Relaxed structures: Mo3Mn3Pt2

In Mo3Mn3Pt2, every Mo atom was replaced by Cr or W. Each began in the structure of Mo3Mn3Pt2, and the atoms and the lattice relaxed within its symmetry.

Cr3Mn3Pt2 (P-6m2), held on the lattice of Mo3Mn3Pt2, relaxed in PBEsol (VASP) (doubtful):
{"group": "P-6m2", "cell": {"a": 5.437, "c": 4.223}, "sites": [["Cr", "3j", 0.2946, 0.1473, 0], ["Mn", "3k", 0.1458, 0.2917, 0.5], ["Pt", "1c", "1/3", "2/3", 0], ["Pt", "1f", "2/3", "1/3", 0.5]]}
